Computed properties of Ag12Al5Sn (P-62m)

Ag12Al5Sn was modelled from Ag2Al (P-62m) by replacing 16.7% of the Al by Ga in an ordered pattern, then replacing Ga by Sn.

How was it computed?
Our DFT code relaxed the cell in r2SCAN, with our DFT code's soft PAW datasets, plane waves to 500 eV, Gaussian smearing of 0.1 eV. A copy was also relaxed with PBEsol (our DFT code), the machine-learned potential MACE-MPA-0 and GAM (VASP).

Computing times, on virtual CPUs of a shared Intel Xeon server
Method | k-points | One run
r2SCAN (our DFT code) | 6×5×5 | 2.5 min on 4 CPUs
r2SCAN (VASP) | 6×5×5 | not given
PBEsol (our DFT code) | 6×5×5 | 5.7 min on 1 CPU
GAM (VASP) | 6×5×5 | not given
r2SCAN+SOC (our DFT code) | 6×5×5 | 7 min on 4 CPUs
HISS (our DFT code) | 6×5×5 | 4.3 min on 16 CPUs
HSE06 (our DFT code) | 6×5×5 | 4 min on 16 CPUs
MACE-MPA-0 | n/a | under 1 s on 1 CPU
One run is the wall time to compute the 18-atom cell from scratch, at fixed geometry with those k-points, plus any analysis of its bands, orbitals and charges, which differs between methods.

GAM is a nonseparable gradient functional of the Minnesota family, made for molecules, including those with transition metals. The density of states is a broadened average over interpolated bands, and can be 20% or more from the value at the Fermi level itself.

Where are the atoms?
The crystal is hexagonal, P-62m (No. 189), with a = 7.765 Å, c = 5.883 Å. Its sites are Sn 1a (0, 0, 0); Al 1b (0, 0, 1/2), 4h (1/3, 2/3, 0.250); Ag 3f (0, 0.6215, 0), 3g (0, 0.6360, 1/2), 6i (0, 0.3078, 0.258).

What does the calculation predict?
Property | r2SCAN | PBEsol | MACE-MPA-0 | GAM
Formation energy (eV/atom) | −0.012 | −0.080 | −0.051 | 0.053
Volume per atom (Å³) | 17.07 | 16.64 | 17.43 | 17.82
Bulk modulus (GPa) | n/a | n/a | 83 | n/a
Density of states within 0.4 eV of E_F (states/eV per atom) | 0.29 | 0.29 | n/a | 0.31

It has no band gap in r2SCAN. It has none in HISS or HSE06 either.

What is known of its stability?
At 0 K, MACE-MPA-0 finds no imaginary vibration in a supercell of 36 atoms.